Relaxed structures: W2S3Se

One point defect at a time was put into W2S3Se: S vacancy (site 3 of 3); Se vacancy; O interstitial. The perfect cell has 24 atoms. Its lattice was held, and the atoms relaxed.

A neutral S vacancy (site 3 of 3) in W2S3Se (P3m1), 24-atom cell, relaxed in PBE+D3(BJ) (VASP):
{"group": "P3m1", "cell": {"a": 6.368, "c": 12.294}, "sites": [["S", "1a", 0, 0, 0.8802], ["S", "1b", "1/3", "2/3", 0.1171], ["S", "3d", 0.0017, 0.5009, 0.6251], ["S", "3d", 0.3336, 0.1668, 0.117], ["S", "3d", 0.503, 0.006, 0.8778], ["Se", "1b", "1/3", "2/3", 0.3843], ["Se", "3d", 0.3325, 0.1663, 0.3844], ["W", "1a", 0, 0, 0.243], ["W", "1b", "1/3", "2/3", 0.7517], ["W", "3d", 0.3245, 0.1623, 0.7517], ["W", "3d", 0.5, 0.0001, 0.2435]]}

A neutral O interstitial in W2S3Se (P3m1), 24-atom cell, relaxed in PBE+D3(BJ) (VASP):
25
Lattice="3.1841 -5.515 0 -6.3682 0 0 0 0 -12.2944" pbc="T T T"
S -3.216 -2.032 -10.954
S 0.032 -2.032 -10.954
S -1.592 -4.788 -10.938
S 1.592 -4.774 -10.926
W -3.161 -3.862 -9.386
W -0.024 -3.862 -9.386
W -1.592 -1.162 -9.443
W -4.776 -1.109 -9.365
S 1.592 -4.842 -7.941
S -1.592 -4.782 -7.79
S -3.17 -2.038 -7.829
S -0.014 -2.038 -7.829
Se -1.592 -0.16 -5.943
Se -3.193 -3.51 -4.525
Se 0.008 -3.51 -4.525
Se -4.776 -0.8 -4.545
O -1.592 -0.792 -3.848
W -1.592 -4.461 -2.83
W 1.592 -4.504 -2.767
W -3.137 -1.676 -2.769
W -0.047 -1.676 -2.769
S -3.192 -3.544 -1.275
S 0.008 -3.544 -1.275
S -4.776 -0.806 -1.279
S -1.592 -0.795 -1.158
